Crystal record: HgTe5 (Pmna)

HgTe5 was derived from CdSe5 (Pmn21; itself made from CdSO4 by substitution) by replacing Se by Te, then replacing Cd by Hg.

We optimised the atoms and lattice with plane-wave PBEsol, keeping the symmetry. We then ran r2SCAN on the result. For comparison we relaxed it with the machine-learned potential PET-OMAD-S.

Computing times, on virtual CPUs of a shared Intel Xeon (Granite Rapids) server
Method | k-points | One run
PBEsol | 4×5×4 | 2.9 min on 1 CPU
r2SCAN | 4×5×4 | 2.9 min on 2 CPUs
PET-OMAD-S | n/a | under 1 s on 1 CPU
One run is the wall time to compute the 12-atom cell from scratch, at fixed geometry with those k-points, plus any analysis of its bands, orbitals and charges, which differs between methods.

A machine-learned potential finds that this structure, once disturbed, distorts and gains at least 58 meV per atom. The density of states is a broadened average over interpolated bands, and can be 20% or more from the value at the Fermi level itself.

Method | Formation energy (eV/atom) | Volume per atom (Å³) | Density of states within 0.4 eV of E_F (states/eV per atom)
PBEsol | 0.104 | 30.94 | 0.48
PET-OMAD-S | 0.095 | 30.97 | n/a
r2SCAN | n/a | n/a | 0.43

It has no band gap in PBEsol, and the states at the Fermi level are mainly Te p. With 5×7×6 k-points in place of 4×5×4, PBEsol gives a density of states within 0.4 eV of E_F of 0.43 states/eV per atom.

At 0 K, PET-OMAD-S finds a vibration that is very soft or unstable. In PBEsol it is unstable against its elements.

data_HgTe5
_symmetry_space_group_name_H-M 'Pmna'
_symmetry_Int_Tables_number 53
_cell_length_a 7.854
_cell_length_b 6.096
_cell_length_c 7.755
_cell_angle_alpha 90
_cell_angle_beta 90
_cell_angle_gamma 90
loop_
_atom_site_label
_atom_site_fract_x
_atom_site_fract_y
_atom_site_fract_z
Te1 0.25 0.7392 0.25
Te2 0 0.2442 0.4628
Te3 0 0 0
Hg1 0 0.5 0